Zr8Au2GaPd (P422)

This crystal was modelled from Zr4CuGa (I422) by replacing 50% of the Ga by Pd in an ordered pattern, then replacing Cu by Au.

Method
We optimised the atoms and lattice with plane-wave r2SCAN in VASP, keeping the symmetry. For comparison we relaxed it with PBEsol (VASP) and the machine-learned potential PET-OMat-S.

Computing times, on virtual CPUs of a shared Intel Xeon server
Method | k-points | One run
r2SCAN (VASP) | 7×5×5 | not given
r2SCAN (GPAW) | 7×5×5 | 8.3 min on 8 CPUs
PBEsol (VASP) | 7×5×5 | not given
rMS-RPBEl (VASP) | 7×5×5 | not given
PET-OMat-S | n/a | under 1 s on 1 CPU
One run is the wall time to compute the 12-atom cell from scratch, at fixed geometry with those k-points, plus any analysis of its bands, orbitals and charges, which differs between methods.

The density of states is a broadened average over interpolated bands, and can be 20% or more from the value at the Fermi level itself.

Structure
Tetragonal, P422 (No. 89), with a = 6.776 Å, c = 5.424 Å
Au 1a (0, 0, 0), 1d (1/2, 1/2, 1/2)
Pd 1b (0, 0, 1/2)
Ga 1c (1/2, 1/2, 0)
Zr 8p (0.155, 0.345, 0.246)

Properties
Property | Method and value
Formation energy (eV/atom) | r2SCAN gives −0.450, PBEsol gives −0.439, PET-OMat-S gives −0.428
Volume per atom (Å³) | r2SCAN gives 20.75, PBEsol gives 20.11, PET-OMat-S gives 20.83
Bulk modulus (GPa) | PET-OMat-S gives 113
Density of states within 0.4 eV of E_F (states/eV per atom) | r2SCAN gives 1.15, PBEsol gives 1.22

It has no band gap in r2SCAN, and the states at the Fermi level are mainly Zr d.

Stability
At 0 K, PET-OMat-S finds no imaginary vibration in a supercell of 24 atoms.